Co3As4O6F6 (I-43m)

The starting structure is that of Zn3Sb4O6F6 (I-43m), with Zn replaced by Co, and Sb replaced by As.

VASP relaxed the atoms and the lattice in PBE+U, with PBE PAW potentials (O, F, Co, As), a 520 eV cutoff, Gaussian smearing of 0.05 eV, U = 3.32 eV on Co d and 4×4×4 k-points along the computed cell's own vectors. r2SCAN was run once at that geometry, with no U, from the same starting spins. The spins are collinear and spin–orbit coupling is left out, so no moment has an orbital part. An atom's moment is the part within a sphere round it, so the atoms' moments needn't add up to the cell's. In a test, such moments on V to Ni lay typically 0.2 to 0.4 μB from measured ordered moments. In a test, a search of spin orders like the one below ended with antiparallel spins for three in four known antiferromagnets, and with parallel ones for seven in eight ferromagnets.

Computing times, on virtual CPUs of a shared Intel Xeon server
Method | k-points | Work | Runs | Total CPU time
PBE+U (VASP) | 4×4×4 | 1 cell of 19 atoms, relaxed | 5 | 86 min
r2SCAN (VASP) | 4×4×4 | 1 cell of 19 atoms, fixed geometry | 1 | 85 min
A total includes any relaxation, mostly from another method's geometry, and further runs for band edges, spin states, other properties or references, whose cells and meshes can differ.

A machine-learned potential finds that the relaxed structure, once disturbed, distorts and gains about 6 meV per atom or more. The PBE+U formation energy is against the pure elements, each relaxed by the same method but with no U on Co. It includes the fitted corrections of Wang et al. (2021) that the Materials Project uses: −0.687 eV for each O, −0.462 eV for each F and −1.638 eV for each Co. In a test on known compounds, such values lay typically 0.05 eV per atom from measured enthalpies, and over 0.18 in one case of ten. It doesn't show whether the crystal is stable against other compounds.

The crystal is cubic (I-43m). Its 19-atom cell in JSON:
{"lattice_angstrom": [[-4.0676, 4.0676, 4.0676], [4.0676, -4.0676, 4.0676], [4.0676, 4.0676, -4.0676]], "species": ["O", "O", "O", "O", "O", "O", "F", "F", "F", "F", "F", "F", "Co", "Co", "Co", "As", "As", "As", "As"], "fractional": [[0.0, 0.7607, 0.7607], [0.2393, 0.0, 0.2393], [0.0, 0.2393, 0.2393], [0.7607, 0.0, 0.7607], [0.2393, 0.2393, 0.0], [0.7607, 0.7607, 0.0], [0.25, 0.75, 0.5], [0.75, 0.25, 0.5], [0.5, 0.25, 0.75], [0.5, 0.75, 0.25], [0.75, 0.5, 0.25], [0.25, 0.5, 0.75], [0.0, 0.5, 0.5], [0.5, 0.0, 0.5], [0.5, 0.5, 0.0], [0.2913, 0.0, 0.0], [0.0, 0.0, 0.2913], [0.0, 0.2913, 0.0], [0.7087, 0.7087, 0.7087]]}

Spin moments in μB, in the same order of atoms:
PBE+U: 0.02 0.02 0.02 0.02 −0.01 −0.01 0.06 0.06 0.00 0.00 0.00 0.00 2.77 2.77 −2.74 0.00 0.00 0.00 0.00
r2SCAN: 0.02 0.02 0.02 0.02 −0.01 −0.01 0.08 0.08 0.00 0.00 0.00 0.00 2.73 2.73 −2.69 0.00 0.00 0.00 0.00

Net spin moment of the 19-atom cell: PBE+U gives 3.00 μB, r2SCAN gives 3.00 μB
Formation energy: PBE+U gives −1.936 eV/atom
Volume: PBE+U gives 14.17 Å³ per atom

In PBE+U the state given has antiparallel spins that don't cancel, and a gap at the computed k-points. Its spins started with sizes of 4 μB on Co. The crystal was first relaxed from a start with parallel spins, and one other pattern of signs was then tried at that geometry. That lay 30 meV per atom of Co below the first state, so it was relaxed in its turn and is the one given. The first had parallel spins, with a net moment of 9.00 μB for this cell. An order that wasn't tried may lie lower. The relaxation kept the symmetry of the atoms and their starting spins. Any distortions of under 0.02 Å were then averaged out.